Computed properties of Zr2Ta3N5 (I4/mmm)

Zr2Ta3N5 was modelled from Zr2Nb3N5 (I4/mmm; itself made from NbN by substitution) by replacing Nb by Ta.

How was it computed?
VASP relaxed the cell in PBEsol, with PBE PAW potentials (N, Zr_sv, Ta_pv), a 520 eV cutoff, Gaussian smearing of 0.1 eV. A copy was also relaxed with the machine-learned potential PET-OMat-S.

Computing times, on virtual CPUs of a shared server
Method | k-points | One run
PBEsol (VASP) | 9×9×9 | 3.6 min on 2 CPUs
PET-OMat-S | n/a | under 1 s on 1 CPU
One run is the wall time to compute the 10-atom cell from scratch, at fixed geometry with those k-points, plus any analysis of its bands, orbitals and charges, which differs between methods.

A machine-learned potential finds that this structure, once disturbed, distorts and gains at least 48 meV per atom. The density of states is a broadened average over interpolated bands, and can be 20% or more from the value at the Fermi level itself.

What does the calculation predict?
Method | Formation energy (eV/atom) | Volume per atom (Å³) | Bulk modulus (GPa) | Density of states at E_F (states/eV per atom)
PBEsol | −1.419 | 10.99 | n/a | 0.36
PET-OMat-S | −1.257 | 11.34 | 269 | n/a

It has no band gap in PBEsol, and the states at the Fermi level are mainly Ta d and Zr d.

What is known of its stability?
At 0 K, PET-OMat-S finds it unstable, with imaginary vibration at the zone centre (down to 153i cm⁻¹).

Where are the atoms?
data_Zr2Ta3N5
_symmetry_space_group_name_H-M 'I4/mmm'
_symmetry_Int_Tables_number 139
_cell_length_a 3.147
_cell_length_b 3.147
_cell_length_c 22.183
_cell_angle_alpha 90
_cell_angle_beta 90
_cell_angle_gamma 90
loop_
_atom_site_label
_atom_site_fract_x
_atom_site_fract_y
_atom_site_fract_z
N1 0 0 0.0978
N2 0 0 0.3021
N3 0 0 0.5
Zr1 0 0 0.1984
Ta1 0 0 0.4019
Ta2 0 0 0